Relaxed structures: AlCu

Films of AlCu with (11-20) faces were cut to different thicknesses. Each has the bulk's composition, and bare surfaces. Indices refer to the conventional cell of the ordered crystal (R-3m). On the cubic axes of the simpler crystal in which Al and Cu aren't told apart, (11-20) is of the type {110}. The in-plane lattice was held at the bulk's, and all atoms relaxed.

The (11-20) surface of AlCu (R-3m), 5.5 Å film, relaxed in LDA (CP2K):
8
Lattice="4.3159 -0.0031 0 -1.7119 4.3905 0 0 0 17.1239" pbc="T T F"
Al -0.856 2.195 6.55
Cu 2.158 -0.002 6.735
Al 0 0 7.796
Cu 1.302 2.194 7.782
Cu 2.158 -0.002 9.342
Al -0.856 2.195 9.328
Cu 1.302 2.194 10.389
Al 0 0 10.574

The (11-20) surface of AlCu (R-3m), 6.9 Å film, relaxed in LDA (CP2K):
10
Lattice="4.3159 -0.0031 0 -1.7119 4.3905 0 0 0 18.4986" pbc="T T F"
Al -0.856 2.195 6.458
Cu 2.158 -0.002 6.713
Al 0 0 7.816
Cu 1.302 2.194 7.827
Cu 2.158 -0.002 9.249
Al -0.856 2.195 9.249
Al 0 0 10.682
Cu 1.302 2.194 10.671
Cu 2.158 -0.002 11.785
Al -0.856 2.195 12.041

The (11-20) surface of AlCu (R-3m), 8.2 Å film, relaxed in LDA (CP2K):
12
Lattice="4.3159 -0.0031 0 -1.7119 4.3905 0 0 0 19.8732" pbc="T T F"
Al -0.856 2.195 6.468
Cu 2.158 -0.002 6.745
Al 0 0 7.827
Cu 1.302 2.194 7.836
Al -0.856 2.195 9.247
Cu 2.158 -0.002 9.284
Al 0 0 10.626
Cu 1.302 2.194 10.59
Cu 2.158 -0.002 12.037
Al -0.856 2.195 12.046
Cu 1.302 2.194 13.128
Al 0 0 13.405

The (11-20) surface of AlCu (R-3m), 9.6 Å film, relaxed in LDA (CP2K):
14
Lattice="4.3159 -0.0031 0 -1.7119 4.3905 0 0 0 21.2479" pbc="T T F"
Al -0.856 2.195 6.505
Cu 2.158 -0.002 6.773
Al 0 0 7.831
Cu 1.302 2.194 7.881
Cu 2.158 -0.002 9.32
Al -0.856 2.195 9.262
Al 0 0 10.624
Cu 1.302 2.194 10.624
Cu 2.158 -0.002 11.928
Al -0.856 2.195 11.985
Al 0 0 13.417
Cu 1.302 2.194 13.367
Cu 2.158 -0.002 14.475
Al -0.856 2.195 14.743
